Relaxed structures: HfNbTi2O8

Biaxial strain was applied to HfNbTi2O8 in the (100) plane. Positive strain is tensile. Indices refer to the conventional cell of the ordered crystal (Pmmm). The atoms and the rest of the lattice relaxed, so that the only stress is the imposed one.

HfNbTi2O8 (Pmmm), -2% biaxial strain in the (100) plane, spin-polarized, relaxed in PBE (Quantum ESPRESSO):
{"group": "Pmmm", "cell": {"a": 3.124, "b": 6.545, "c": 6.642}, "sites": [["Hf", "1e", 0, 0.5, 0], ["Nb", "1h", 0.5, 0.5, 0.5], ["O", "2o", 0.5, 0.297, 0], ["O", "2p", 0.5, 0.1965, 0.5], ["O", "2q", 0, 0, 0.1962], ["O", "2r", 0, 0.5, 0.3075], ["Ti", "1b", 0.5, 0, 0], ["Ti", "1c", 0, 0, 0.5]]}

HfNbTi2O8 (Pmmm), -1% biaxial strain in the (100) plane, spin-polarized, relaxed in PBE (Quantum ESPRESSO):
{"group": "Pmmm", "cell": {"a": 3.099, "b": 6.611, "c": 6.71}, "sites": [["Hf", "1e", 0, 0.5, 0], ["Nb", "1h", 0.5, 0.5, 0.5], ["O", "2o", 0.5, 0.2966, 0], ["O", "2p", 0.5, 0.1972, 0.5], ["O", "2q", 0, 0, 0.1958], ["O", "2r", 0, 0.5, 0.3067], ["Ti", "1b", 0.5, 0, 0], ["Ti", "1c", 0, 0, 0.5]]}

HfNbTi2O8 (Pmmm), +1% biaxial strain in the (100) plane, spin-polarized, relaxed in PBE (Quantum ESPRESSO):
{"group": "Pmmm", "cell": {"a": 3.054, "b": 6.745, "c": 6.845}, "sites": [["Hf", "1e", 0, 0.5, 0], ["Nb", "1h", 0.5, 0.5, 0.5], ["O", "2o", 0.5, 0.2964, 0], ["O", "2p", 0.5, 0.198, 0.5], ["O", "2q", 0, 0, 0.194], ["O", "2r", 0, 0.5, 0.3055], ["Ti", "1b", 0.5, 0, 0], ["Ti", "1c", 0, 0, 0.5]]}

HfNbTi2O8 (Pmmm), +2% biaxial strain in the (100) plane, spin-polarized, relaxed in PBE (Quantum ESPRESSO):
{"group": "Pmmm", "cell": {"a": 3.034, "b": 6.812, "c": 6.913}, "sites": [["Hf", "1e", 0, 0.5, 0], ["Nb", "1h", 0.5, 0.5, 0.5], ["O", "2o", 0.5, 0.2966, 0], ["O", "2p", 0.5, 0.1981, 0.5], ["O", "2q", 0, 0, 0.1928], ["O", "2r", 0, 0.5, 0.3052], ["Ti", "1b", 0.5, 0, 0], ["Ti", "1c", 0, 0, 0.5]]}

HfNbTi2O8 (Pmmm), +2% biaxial strain in the (100) plane, other dimensions held, spin-polarized, relaxed in PBE (Quantum ESPRESSO):
{"group": "Pmmm", "cell": {"a": 3.075, "b": 6.812, "c": 6.913}, "sites": [["Hf", "1e", 0, 0.5, 0], ["Nb", "1h", 0.5, 0.5, 0.5], ["O", "2o", 0.5, 0.2979, 0], ["O", "2p", 0.5, 0.1979, 0.5], ["O", "2q", 0, 0, 0.192], ["O", "2r", 0, 0.5, 0.3067], ["Ti", "1b", 0.5, 0, 0], ["Ti", "1c", 0, 0, 0.5]]}
